Relaxed structures: InTaO4

In InTaO4, one Ta atom in 6 was replaced by Hf or W. All runs used one cell of 36 atoms, in which the atoms and the lattice relaxed.

InTaO4 (C2/m), relaxed in HSE06:
{"group": "C2/m", "cell": {"a": 13.25, "b": 3.88, "c": 6.94, "beta": 107.44}, "sites": [["In", "4i", 0.1922, 0, 0.2941], ["O", "4i", 0.051, 0, 0.3731], ["O", "4i", 0.1262, 0.5, 0.6937], ["O", "4i", 0.1307, 0, 0.9853], ["O", "4i", 0.2464, 0, 0.6484], ["Ta", "4i", 0.0994, 0, 0.7131]]}

InTaO4 (C2/m), relaxed in r2SCAN+D3(BJ):
{"group": "C2/m", "cell": {"a": 13.223, "b": 3.883, "c": 6.936, "beta": 107.4}, "sites": [["In", "4i", 0.1928, 0, 0.2952], ["O", "4i", 0.0511, 0, 0.3729], ["O", "4i", 0.1261, 0.5, 0.6933], ["O", "4i", 0.1307, 0, 0.9865], ["O", "4i", 0.2466, 0, 0.6478], ["Ta", "4i", 0.0994, 0, 0.7136]]}

Hf substituting for Ta in InTaO4 (C2/m), 1 in 6, spin-polarized, relaxed in HSE06:
36
Lattice="-2.0789 -3.9038 6.6786 4.5504 1.9395 6.6726 -6.629 5.8429 -0.0089" pbc="T T T"
In -4.654 5.823 1.937
O -2.305 1.946 2.003
O -3.978 3.881 2.335
O -0.105 -0.008 2.436
O -2.067 0.008 4.075
O -1.982 3.882 4.189
O -4.635 5.832 4.227
O -4.707 1.944 4.311
Hf -0.154 -0.001 4.568
In -4.018 0.013 4.743
In -4.02 3.891 4.728
Ta -6.799 1.929 4.771
O 0.268 1.991 4.76
O -6.369 3.853 4.755
Ta -0.179 3.909 4.786
O -0.328 -0.037 6.646
O -6.954 1.867 6.574
O -0.359 3.982 6.583
O -3.818 0.005 6.791
O 2.767 1.913 6.761
O -3.827 3.884 6.781
Ta -3.989 -0.019 8.595
Ta 2.589 1.937 8.566
Ta -3.992 3.887 8.584
In -0.159 3.901 8.632
O 2.225 -0.017 8.714
O -4.364 1.936 8.713
In -0.137 -0.017 8.759
O 0.512 1.948 8.907
O 0.556 -1.967 8.999
O -2.183 -0.049 9.2
O -2.185 3.921 9.183
O -4.059 3.889 10.854
O -0.141 -0.003 11.011
O -1.816 1.934 11.279
In 0.534 -1.973 11.402

Hf substituting for Ta in InTaO4 (C2/m), 1 in 6, spin-polarized, relaxed in PBEsol:
36
Lattice="-2.0859 -3.9119 6.6356 4.5713 1.9499 6.6351 -6.6577 5.8624 -0.0065" pbc="T T T"
O -2.321 1.957 2.003
In -4.691 5.857 1.961
O -4.002 3.9 2.334
O -0.102 0.002 2.431
O -2.055 0.005 4.065
O -1.995 3.905 4.158
O -4.675 5.86 4.231
O -4.729 1.946 4.276
In -4.028 0.001 4.672
Hf -0.163 0.003 4.665
Ta -6.823 1.924 4.729
O 0.271 2.016 4.699
O -6.38 3.847 4.689
In -4.042 3.905 4.685
Ta -0.178 3.933 4.731
O -6.967 1.895 6.545
O -0.35 3.978 6.543
O -0.337 -0.029 6.597
O -3.864 0.006 6.73
O 2.78 1.949 6.723
O -3.835 3.89 6.733
Ta -4.017 -0.009 8.543
Ta 2.63 1.945 8.545
Ta -4.009 3.908 8.543
In -0.147 -0.01 8.624
In -0.143 3.908 8.592
O 2.261 -0.012 8.656
O -4.383 1.949 8.666
O 0.532 1.954 8.91
O 0.574 -1.961 8.97
O -2.204 -0.041 9.14
O -2.189 3.933 9.131
O -4.069 3.903 10.793
O -0.159 0.003 10.914
O -1.828 1.947 11.209
In 0.534 -1.959 11.319

Hf substituting for Ta in InTaO4 (C2/m), 1 in 6, spin-polarized, relaxed in r2SCAN:
36
Lattice="-2.0773 -3.9203 6.6738 4.5578 1.9397 6.6665 -6.6346 5.8593 -0.0171" pbc="T T T"
In -4.655 5.838 1.942
O -2.313 1.947 2.002
O -3.981 3.893 2.339
O -0.103 -0.014 2.43
O -2.063 0.009 4.079
O -1.982 3.895 4.181
O -4.644 5.848 4.219
O -4.712 1.951 4.299
Hf -0.159 0.002 4.595
In -4.029 0.008 4.712
In -4.025 3.903 4.709
Ta -6.805 1.924 4.763
O 0.264 1.997 4.753
O -6.376 3.861 4.754
Ta -0.178 3.922 4.775
O -0.281 -0.053 6.628
O -6.951 1.861 6.57
O -0.351 3.999 6.577
O -3.834 -0.005 6.767
O 2.769 1.912 6.75
O -3.821 3.886 6.763
Ta -3.989 -0.028 8.577
Ta 2.603 1.932 8.561
Ta -3.989 3.891 8.57
In -0.143 3.904 8.629
In -0.127 -0.029 8.726
O 2.228 -0.025 8.711
O -4.355 1.934 8.704
O 0.513 1.943 8.918
O 0.562 -1.983 9.001
O -2.181 -0.069 9.177
O -2.18 3.938 9.17
O -4.057 3.889 10.845
O -0.142 -0.015 10.99
O -1.817 1.932 11.249
In 0.532 -1.983 11.383

Hf substituting for Ta in InTaO4 (C2/m), 1 in 6, spin-polarized, relaxed in r2SCAN+D3(BJ):
36
Lattice="-2.0722 -3.9107 6.6593 4.5479 1.9399 6.6554 -6.6195 5.8499 -0.0145" pbc="T T T"
In -4.645 5.83 1.939
O -2.31 1.946 1.998
O -3.973 3.889 2.336
O -0.1 -0.009 2.428
O -2.059 0.008 4.07
O -1.978 3.89 4.173
O -4.631 5.841 4.215
O -4.699 1.949 4.292
Hf -0.158 0.001 4.589
In -4.019 0.008 4.702
In -4.016 3.898 4.702
Ta -6.79 1.922 4.754
O 0.264 1.994 4.757
O -6.36 3.855 4.752
Ta -0.178 3.919 4.77
O -0.3 -0.042 6.618
O -6.942 1.853 6.56
O -0.357 4.002 6.57
O 2.772 1.915 6.737
O -3.804 3.884 6.749
O -3.819 0 6.752
Ta 2.599 1.934 8.546
Ta -3.979 -0.023 8.56
Ta -3.978 3.89 8.554
In -0.142 3.903 8.615
In -0.127 -0.024 8.708
O 2.224 -0.02 8.691
O -4.342 1.936 8.687
O 0.51 1.945 8.902
O 0.56 -1.975 8.979
O -2.174 -0.07 9.163
O -2.172 3.94 9.156
O -4.049 3.889 10.823
O -0.14 -0.011 10.971
O -1.811 1.934 11.224
In 0.533 -1.975 11.362

W substituting for Ta in InTaO4 (C2/m), 1 in 6, spin-polarized, relaxed in HSE06:
36
Lattice="-2.0738 -3.8898 6.6236 4.5208 1.9452 6.6191 -6.594 5.8344 0.0046" pbc="T T T"
Ta -1.892 0.003 1.95
In -4.661 5.833 1.923
O -2.299 1.952 2.028
O -3.996 3.892 2.333
O -0.067 0 2.529
O -1.953 0.003 4.123
O -1.982 3.904 4.142
O -4.69 1.93 4.285
O -4.703 5.837 4.357
O 0.211 1.963 4.576
O -6.397 3.873 4.567
In -3.964 0.005 4.681
W -0.092 0.001 4.743
Ta -6.775 1.94 4.711
In -4.014 3.869 4.672
Ta -0.172 3.897 4.724
O -0.275 -0.002 6.487
O -6.933 1.951 6.514
O -0.326 3.887 6.526
O -3.824 0.005 6.724
O -3.846 3.878 6.716
O 2.799 1.951 6.756
Ta -3.985 -0.002 8.525
Ta -3.996 3.887 8.518
In -0.132 0.003 8.6
O 2.21 -0.005 8.637
O -4.399 1.942 8.643
In -0.15 3.888 8.568
O 0.518 -1.947 8.94
O 0.543 1.945 8.937
O -2.167 0.014 9.079
O -2.185 3.876 9.085
O -4.07 3.871 10.761
O -0.158 0.012 10.921
O -1.857 1.944 11.212
In 0.51 -1.929 11.338

W substituting for Ta in InTaO4 (C2/m), 1 in 6, spin-polarized, relaxed in PBEsol:
36
Lattice="-2.0807 -3.8901 6.6253 4.5357 1.946 6.6212 -6.6146 5.834 0.0045" pbc="T T T"
In -4.677 5.834 1.927
Ta -1.901 0.002 1.954
O -2.311 1.953 2.033
O -4.004 3.897 2.342
O -0.071 0 2.529
O -1.951 0 4.12
O -1.981 3.914 4.136
O -4.706 1.937 4.28
O -4.736 5.837 4.364
O 0.173 1.949 4.568
O -6.451 3.886 4.558
In -3.98 0.004 4.677
W -0.098 0.001 4.738
Ta -6.789 1.943 4.708
In -4.015 3.873 4.67
Ta -0.165 3.894 4.72
O -0.288 -0.003 6.497
O -6.953 1.958 6.518
O -0.323 3.88 6.531
O -3.825 0.004 6.721
O -3.849 3.882 6.715
O 2.812 1.948 6.755
Ta -3.992 -0.001 8.532
Ta -4.003 3.886 8.527
In -0.13 0 8.605
O 2.212 -0.006 8.647
O -4.406 1.942 8.646
In -0.145 3.892 8.574
O 0.524 -1.952 8.958
O 0.547 1.945 8.954
O -2.171 0.006 9.086
O -2.187 3.884 9.089
O -4.074 3.862 10.756
O -0.162 0.006 10.921
O -1.859 1.944 11.207
In 0.524 -1.931 11.335

W substituting for Ta in InTaO4 (C2/m), 1 in 6, spin-polarized, relaxed in r2SCAN:
36
Lattice="-2.0764 -3.8996 6.6308 4.5214 1.9506 6.6251 -6.5963 5.8484 0.0061" pbc="T T T"
In -4.657 5.849 1.936
Ta -1.894 0.003 1.951
O -2.304 1.957 2.034
O -4 3.903 2.341
O -0.068 0.001 2.526
O -1.954 -0.002 4.125
O -1.983 3.919 4.149
O -4.688 1.935 4.285
O -4.705 5.853 4.356
O 0.199 1.966 4.577
O -6.403 3.884 4.567
In -3.973 0.003 4.679
Ta -6.776 1.946 4.721
In -4.022 3.88 4.67
Ta -0.173 3.907 4.731
W -0.094 0.001 4.751
O -0.28 -0.004 6.504
O -6.931 1.959 6.529
O -0.323 3.895 6.538
O -3.828 0.005 6.726
O -3.852 3.888 6.718
O 2.793 1.955 6.758
Ta -3.987 -0.001 8.533
Ta -3.996 3.896 8.527
In -0.129 0.001 8.615
O 2.209 -0.006 8.649
In -0.143 3.898 8.584
O -4.4 1.947 8.655
O 0.515 -1.952 8.959
O 0.538 1.949 8.954
O -2.17 0.011 9.088
O -2.185 3.887 9.091
O -4.07 3.878 10.775
O -0.159 0.011 10.93
O -1.857 1.949 11.22
In 0.506 -1.933 11.342

W substituting for Ta in InTaO4 (C2/m), 1 in 6, spin-polarized, relaxed in r2SCAN+D3(BJ):
36
Lattice="-2.0711 -3.8934 6.6192 4.5123 1.9475 6.6143 -6.5818 5.839 0.0052" pbc="T T T"
Ta -1.888 0.002 1.946
In -4.646 5.84 1.932
O -2.297 1.954 2.029
O -3.993 3.895 2.335
O -0.066 0.001 2.524
O -1.95 -0.002 4.118
O -1.981 3.913 4.139
O -4.677 1.932 4.279
O -4.692 5.844 4.349
O 0.199 1.963 4.568
O -6.388 3.878 4.558
In -3.964 0.003 4.671
W -0.094 0.002 4.744
Ta -6.761 1.943 4.713
In -4.013 3.874 4.661
Ta -0.172 3.902 4.724
O -0.284 -0.004 6.495
O -6.922 1.958 6.519
O -0.328 3.887 6.529
O -3.813 0.005 6.712
O 2.795 1.952 6.744
O -3.837 3.882 6.704
Ta -3.977 -0.002 8.517
Ta -3.986 3.89 8.511
In -0.128 0.002 8.6
O 2.207 -0.006 8.633
O -4.391 1.944 8.638
In -0.142 3.891 8.569
O 0.513 -1.948 8.943
O 0.537 1.946 8.937
O -2.163 0.013 9.074
O -2.177 3.879 9.076
O -4.061 3.872 10.754
O -0.157 0.011 10.912
O -1.852 1.946 11.203
In 0.506 -1.93 11.322
